Relaxed structures: Rb2BaSn2Se4

In Rb2BaSn2Se4, every Ba atom was replaced by Ca or Pb. Each began in the structure of Rb2BaSn2Se4, and the atoms and the lattice relaxed within its symmetry.

Rb2BaSn2Se4 (C2/m), relaxed in PBEsol (GPAW):
{"group": "C2/m", "cell": {"a": 18.295, "b": 4.248, "c": 8.79, "beta": 118.22}, "sites": [["Ba", "2a", 0, 0, 0], ["Rb", "4i", 0.1173, 0, 0.5445], ["Se", "4i", 0.0492, 0.5, 0.7825], ["Se", "4i", 0.1948, 0, 0.2535], ["Sn", "4i", 0.1987, 0.5, 0.0502]]}

Rb2CaSn2Se4 (C2/m), relaxed in PBEsol (GPAW):
{"group": "C2/m", "cell": {"a": 17.491, "b": 4.155, "c": 8.682, "beta": 117.78}, "sites": [["Ca", "2a", 0, 0, 0], ["Rb", "4i", 0.1164, 0, 0.5469], ["Se", "4i", 0.0365, 0.5, 0.7938], ["Se", "4i", 0.1851, 0, 0.2485], ["Sn", "4i", 0.195, 0.5, 0.0492]]}

Rb2PbSn2Se4 (C2/m), relaxed in PBEsol (GPAW):
{"group": "C2/m", "cell": {"a": 17.703, "b": 4.173, "c": 8.745, "beta": 118.17}, "sites": [["Pb", "2a", 0, 0, 0], ["Rb", "4i", 0.1156, 0, 0.5392], ["Se", "4i", 0.041, 0.5, 0.7881], ["Se", "4i", 0.1909, 0, 0.2537], ["Sn", "4i", 0.1977, 0.5, 0.051]]}

Rb2PbSn2Se4 (C2/m), relaxed in r2SCAN (VASP):
{"group": "C2/m", "cell": {"a": 17.972, "b": 4.223, "c": 8.877, "beta": 118.4}, "sites": [["Pb", "2a", 0, 0, 0], ["Rb", "4i", 0.1152, 0, 0.5367], ["Se", "4i", 0.0429, 0.5, 0.7919], ["Se", "4i", 0.1904, 0, 0.2513], ["Sn", "4i", 0.1978, 0.5, 0.0531]]}
